Magnetic moments of CoCr2As2O10 (P21/c)

The starting structure is that of CoV2P2O10 (P21/c), with V replaced by Cr, and P replaced by As.

VASP relaxed the atoms and the lattice in PBE+U, with PBE PAW potentials (O, Cr_pv, Co, As), a 520 eV cutoff, Gaussian smearing of 0.05 eV, U = 3.7 eV on Cr d, U = 3.32 eV on Co d and 4×3×3 k-points along the computed cell's own vectors. r2SCAN was run once at that geometry, with no U, from the same starting spins. Its potential for Cr has the 3p shell in the core. The spins are collinear and spin–orbit coupling is left out, so no moment has an orbital part. An atom's moment is the part within a sphere round it, so the atoms' moments needn't add up to the cell's. In a test, such moments on V to Ni lay typically 0.2 to 0.4 μB from measured ordered moments. In a test, a search of spin orders like the one below ended with antiparallel spins for three in four known antiferromagnets, and with parallel ones for seven in eight ferromagnets.

Computing times, on virtual CPUs of a shared server
Method | k-points | Work | Runs | Total CPU time
PBE+U (VASP) | 4×3×3 | 1 cell of 30 atoms, relaxed | 19 | 40 h
r2SCAN (VASP) | 4×3×3 | 1 cell of 30 atoms, fixed geometry | 1 | 2 h
A total includes any relaxation, mostly from another method's geometry, and further runs for band edges, spin states, other properties or references, whose cells and meshes can differ.

The PBE+U formation energy is against the pure elements, each relaxed by the same method but with no U on Cr or Co. It includes the fitted corrections of Wang et al. (2021) that the Materials Project uses: −0.687 eV for each O, −1.999 eV for each Cr and −1.638 eV for each Co. In a test on known compounds, such values lay typically 0.05 eV per atom from measured enthalpies, and over 0.18 in one case of ten. It doesn't show whether the crystal is stable against other compounds.

The crystal is monoclinic, P21/c (No. 14), with a = 6.546 Å, b = 7.843 Å, c = 7.267 Å, β = 90.9°. These and the sites are of the conventional cell, and the computed one has 30 atoms.

Element | Site | Position | Spin moment in PBE+U (μB) | Spin moment in r2SCAN (μB)
O | 4e | 0.0561, 0.7620, 0.1220 | −0.07 | −0.06
O | 4e | 0.5381, 0.2537, 0.3685 | −0.05 | −0.02
O | 4e | 0.7467, 0.4909, 0.0843 | 0.00 | 0.02
O | 4e | 0.2285, 0.4887, 0.3080 | −0.04 | −0.05
O | 4e | 0.2169, 0.1756, 0.1099 | −0.32 | −0.34
Cr | 4e | 0.2508, 0.2298, 0.3484 | 2.38 | 2.32
Co | 2a | 0, 0, 0 | −2.75 | −2.78
As | 4e | 0.2563, 0.6186, 0.1181 | 0.01 | 0.01

Property | Method and value
Net spin moment of the 30-atom cell | PBE+U gives 2.00 μB, r2SCAN gives 2.00 μB
Formation energy | PBE+U gives −1.745 eV/atom
Volume | PBE+U gives 12.43 Å³ per atom

In PBE+U the state given has antiparallel spins that don't cancel, and a gap at the computed k-points. Its spins started with sizes of 4 μB on Cr and 4 μB on Co. The crystal was first relaxed from a start with parallel spins, and two other patterns of signs were then tried at that geometry. The lower lay 36 meV per atom of Co or Cr below the first state, so it was relaxed in its turn and is the one given. The first had parallel spins, with a net moment of 14.00 μB for this cell. An order that wasn't tried may lie lower. The relaxation kept the symmetry of the atoms and their starting spins. Any distortions of under 0.02 Å were then averaged out.